Computed properties of GdPtHgCd (F-43m)

The starting structure is that of GdAu2Cd (Fm-3m), with Au replaced by equal parts of Pt and Hg in one ordered arrangement.

How was it computed?
PBE: plane-wave DFT, gave the structure
SevenNet-l3i5: machine-learned potential, relaxed for itself

Computing times, on virtual CPUs of a shared Intel Xeon (Granite Rapids) server
Method | k-points | One run
PBE | 9×9×9 | 2.1 min on 1 CPU
SevenNet-l3i5 | n/a | under 1 s on 1 CPU
One run is the wall time to compute the 4-atom cell from scratch, at fixed geometry with those k-points, plus any analysis of its bands, orbitals and charges, which differs between methods.

A machine-learned potential finds that this structure, once disturbed, distorts and gains at least 12 meV per atom. The density of states is a broadened average over interpolated bands, and can be 20% or more from the value at the Fermi level itself. PBE: Without U the 4f levels lie too near the Fermi level. Bulk GdPtHgCd was computed with parallel spins. At its relaxed geometry under PBE, the lower of two antiparallel starts ends within 15 meV per magnetic atom, so the true order is left open. The k-mesh alone can make changes of about 3% in the density of states, so its trend here is hardly resolved.

Where are the atoms?
data_GdPtHgCd
_symmetry_space_group_name_H-M 'F-43m'
_symmetry_Int_Tables_number 216
_cell_length_a 7.042
_cell_length_b 7.042
_cell_length_c 7.042
_cell_angle_alpha 90
_cell_angle_beta 90
_cell_angle_gamma 90
loop_
_atom_site_label
_atom_site_fract_x
_atom_site_fract_y
_atom_site_fract_z
Cd1 0 0 0.5
Gd1 0 0 0
Pt1 0.25 0.25 0.25
Hg1 0.25 0.25 0.75

What does the calculation predict?
Property | PBE | SevenNet-l3i5
Formation energy (eV/atom) | −0.574 | −0.557
Spin moment per atom (μB) | 1.79 | n/a
Volume per atom (Å³) | 21.82 | 22.18
Bulk modulus (GPa) | 83 | 75
Density of states at E_F (states/eV per atom) | 0.60 | n/a

It has no band gap in PBE.

What is known of its stability?
At 0 K, PBE finds no imaginary vibration at the zone centre, though SevenNet-l3i5 finds it unstable, with imaginary vibration in a supercell of 32 atoms (down to 31i cm⁻¹).